Relaxed structures: SiSn

In SiSn, every Si atom was replaced by Ti or Ta. Each began in the structure of SiSn, and the atoms and the lattice relaxed within its symmetry.

TiSn (P-6m2), unstable to distortion according to a learned potential, relaxed in PBE (Quantum ESPRESSO):
{"group": "P-6m2", "cell": {"a": 4.81, "c": 2.921}, "sites": [["Sn", "1d", "1/3", "2/3", 0.5], ["Ti", "1b", 0, 0, 0.5]]}

TaSn (P-6m2), unstable to distortion according to a learned potential, relaxed in PBE (Quantum ESPRESSO):
{"group": "P-6m2", "cell": {"a": 4.849, "c": 2.849}, "sites": [["Sn", "1d", "1/3", "2/3", 0.5], ["Ta", "1b", 0, 0, 0.5]]}
